Monoclinic Ga4AlN5 from first principles

This crystal was modelled from Sc4AlN5 (C2/m; itself made from ScN by substitution) by replacing Sc by Ga.

Method
The geometry is from PBE (VASP, 520 eV cutoff) under symmetry constraints. Values from the machine-learned potential MACE-MPA-0 follow a separate relaxation.

Computing times, on virtual CPUs of a shared server
Method | k-points | One run
PBE (VASP) | 10×10×10 | 3.2 min on 4 CPUs
MACE-MPA-0 | n/a | 1 s on 1 CPU
One run is the wall time to compute the 10-atom cell from scratch, at fixed geometry with those k-points, plus any analysis of its bands, orbitals and charges, which differs between methods.

Structure
The crystal is monoclinic (C2/m). Its primitive cell in extended XYZ format, in Å:
10
Lattice="0 0 -2.993 -3.4852 -3.5365 1.4965 -5.5004 3.5185 -1.4965" pbc="T T T"
N -1.963 0.687 -1.496
N -5.983 2.162 -1.496
N -4.493 -0.009 0
N -3.002 -2.18 -1.496
N -7.022 -0.704 -1.496
Al 0 0 -1.496
Ga -3.99 1.414 -1.496
Ga -2.494 -0.73 0
Ga -6.492 0.712 -2.993
Ga -4.996 -1.432 -1.496

Al has 6 N at 2.08 Å; Ga has 6 N at 2.11 to 2.15 Å.

Stability
At 0 K, MACE-MPA-0 finds no imaginary vibration in a supercell of 40 atoms.

Properties
Band gap (eV): PBE gives 0.91
Formation energy (eV/atom): PBE gives −0.221, MACE-MPA-0 gives −0.262
Volume per atom (Å³): PBE gives 9.49, MACE-MPA-0 gives 9.45
Bulk modulus (GPa): MACE-MPA-0 gives 213

In PBE the gap is nearly direct; the valence edge is mainly N p; the conduction edge is mainly Ga s.